Crystal record: Zr3TiSi4 (Pm)

Zr3TiSi4 was built from TiSi (Pnma) by replacing 75% of the Ti by Zr in an ordered pattern.

Method
r2SCAN: meta-GGA DFT (VASP), gave the structure
PBEsol: plane-wave DFT (GPAW), relaxed for itself
PET-OMAD-S: machine-learned potential, relaxed for itself

Computing times, on virtual CPUs of a shared server
Method | k-points | One run
r2SCAN (VASP) | 7×9×5 | not given
r2SCAN (GPAW) | 7×9×5 | 3.1 min on 8 CPUs
PBEsol (GPAW) | 7×9×5 | 4.6 min on 2 CPUs
TPSS (Quantum ESPRESSO) | 7×9×5 | not given
PET-OMAD-S | n/a | under 1 s on 1 CPU
One run is the wall time to compute the 8-atom cell from scratch, at fixed geometry with those k-points, plus any analysis of its bands, orbitals and charges, which differs between methods.

The density of states is a broadened average over interpolated bands, and can be 20% or more from the value at the Fermi level itself. The k-mesh alone can make changes of about 3% in the density of states, so its trend here is hardly resolved.

Properties
Property | r2SCAN | PBEsol | PET-OMAD-S
Formation energy (eV/atom) | −0.914 | −0.962 | −0.970
Volume per atom (Å³) | 16.99 | 16.64 | 16.64
Bulk modulus (GPa) | n/a | n/a | 138
Density of states at E_F (states/eV per atom) | 0.26 | 0.28 | n/a

It has no band gap in r2SCAN, and the states at the Fermi level are mainly Zr d and Ti d.

Stability
At 0 K, PET-OMAD-S finds no imaginary vibration in a supercell of 64 atoms.

Structure
{"space_group": "Pm (No. 6)", "abc_angstrom": [5.248, 3.754, 6.899], "angles": [90, 90.56, 90], "sites": [["Si", "1a", 0.8678, 0, 0.4614], ["Si", "1b", 0.1385, 0.5, 0.5537], ["Si", "1b", 0.3549, 0.5, 0.0326], ["Si", "1a", 0.6375, 0, 0.9542], ["Zr", "1a", 0.3749, 0, 0.3237], ["Zr", "1b", 0.6275, 0.5, 0.6763], ["Zr", "1b", 0.8747, 0.5, 0.1743], ["Ti", "1a", 0.1243, 0, 0.8238]]}